CaMgSn2O6 (Imm2)

This crystal was derived from CaSnO3 (Imma) by replacing 50% of the Ca by Mg in an ordered pattern.

We optimised the atoms and lattice with plane-wave r2SCAN in our DFT code, keeping the symmetry. We then ran the hybrid HSE06 (our DFT code) on the result. For comparison we relaxed it with PBEsol (our DFT code).

Computing times, on virtual CPUs of a shared AMD EPYC server
Method | k-points | One run
r2SCAN (our DFT code) | 6×6×6 | 76 s on 1 CPU
PBEsol (our DFT code) | 6×6×6 | 54 s on 1 CPU
r2SCAN (our DFT code, second run) | 6×6×6 | 42 s on 1 CPU
MGGAC (VASP) | 6×6×6 | not given
HSE06 (our DFT code) | 3×3×3 | 43 s on 1 CPU
HSE06+BSE (VASP) | 6×6×6 | not given
One run is the wall time to compute the 10-atom cell from scratch, at fixed geometry with those k-points, plus any analysis of its bands, orbitals and charges, which differs between methods. The time of a method with +BSE in its name includes its semilocal bands and screening, but not the run whose gap it borrows.

The crystal is orthorhombic (Imm2). Its primitive cell in POSCAR format:
CaMgSn2O6
1.0
-2.8264 3.9087 2.6996
2.8264 -3.9087 2.6996
2.8264 3.9087 -2.6996
O Mg Ca Sn
6 1 1 2
Direct
0.0917 0.8417 0.25
0.8675 0.1175 0.75
0.3415 0.5005 0.3091
0.6915 0.5005 0.6591
0.6915 0.0324 0.1909
0.3415 0.0324 0.8409
0.7028 0.4528 0.25
0.2761 0.5261 0.75
0.9979 0.998 0.9999
0.4981 0.998 0.5001

Ca has 5 O at 2.21 to 2.41 Å; Mg has 5 O at 2.10 to 2.15 Å; Sn has 6 O at 2.04 to 2.13 Å.

Band gap (eV): r2SCAN gives 2.60, HSE06 gives 3.55, PBEsol gives 1.84
Formation energy (eV/atom): r2SCAN gives −2.315, PBEsol gives −2.167
Volume per atom (Å³): r2SCAN gives 11.93, PBEsol gives 11.97
Mean static permittivity: r2SCAN gives 23.1, PBEsol gives 38.2
Bulk modulus (GPa): PBEsol gives 164
Harmonic-mean electron mass (m_e): r2SCAN gives 0.327, PBEsol gives 0.307

In r2SCAN the gap is indirect; the valence edge is mainly O p; the conduction edge is mainly Sn s and O s. Excitons were added by the Bethe-Salpeter equation (HSE06+BSE, in VASP), on r2SCAN bands moved rigidly to the gap of HSE06. The equation's k-mesh and limited bands can put its refractive index 5% off, or 10% near the absorption edge. HSE06's gap is often 1 to 3 eV too narrow in a wide-gap crystal, and about 1 eV in a thin film, which puts the excitons too low by as much, and an index up to 15% too high. In HSE06+BSE, the mean refractive index at 589 nm is 2.02.

At 0 K, r2SCAN finds no imaginary vibration at the zone centre, though the machine-learned potential MACE-MPA-0+D3(BJ) finds it unstable, with imaginary vibration in a supercell of 80 atoms (down to 117i cm⁻¹).